Ti2ON (P-62m)

Ti2ON was derived from TiO (P-62m) by making a 1 + 1 superlattice of O and N (0001) planes.

How was it computed?
The geometry is from r2SCAN (VASP, 520 eV cutoff) under symmetry constraints. Values from PBEsol (GPAW) and the machine-learned potential SevenNet-l3i5 follow a separate relaxation.

Computing times, on virtual CPUs of a shared Intel Xeon server
Method | k-points | One run
r2SCAN (VASP) | 7×7×6 | not given
r2SCAN (GPAW) | 7×7×6 | 5.2 min on 8 CPUs
PBEsol (GPAW) | 7×7×6 | 3.1 min on 6 CPUs
rSCAN (VASP) | 7×7×6 | not given
SevenNet-l3i5 | n/a | under 1 s on 1 CPU
PBEsol+DMFT (w2dynamics) | 8×8×6 | not given
One run is the wall time to compute the 12-atom cell from scratch, at fixed geometry with those k-points, plus any analysis of its bands, orbitals and charges, which differs between methods. DMFT's k-points and times are for primitive cells, which can have fewer atoms, and one run covers its bands and all the iterations of its loop.

The density of states is a broadened average over interpolated bands, and can be 20% or more from the value at the Fermi level itself.

Where are the atoms?
data_Ti2ON
_symmetry_space_group_name_H-M 'P-62m'
_symmetry_Int_Tables_number 189
_cell_length_a 5.046
_cell_length_b 5.046
_cell_length_c 5.677
_cell_angle_alpha 90
_cell_angle_beta 90
_cell_angle_gamma 120
loop_
_atom_site_label
_atom_site_fract_x
_atom_site_fract_y
_atom_site_fract_z
N1 0 0.3933 0
O1 0 0.3911 0.5
Ti1 0 0 0
Ti2 0 0 0.5
Ti3 0.3333 0.6667 0.2378

What is known of its stability?
At 0 K, SevenNet-l3i5 finds no imaginary vibration in a supercell of 48 atoms.

What does the calculation predict?
Property | r2SCAN | PBEsol | SevenNet-l3i5
Formation energy (eV/atom) | −2.271 | −2.163 | −2.036
Volume per atom (Å³) | 10.43 | 10.22 | 10.72
Bulk modulus (GPa) | n/a | n/a | 172
Density of states within 0.4 eV of E_F (states/eV per atom) | 0.53 | 0.54 | n/a

It has no band gap in r2SCAN, and the states at the Fermi level are mainly Ti d. Dynamical mean-field theory (PBEsol+DMFT in w2dynamics; U = 4.6 eV and J = 0.57 eV on Ti d; a static U of 6 eV on N p and 8 eV on O p) describes the paramagnet at 600 K. Such results depend on U and J, and some true Mott insulators stay metals. The paramagnet is a Fermi liquid. It has a mass enhancement of 1.2 and no large unscreened d moment.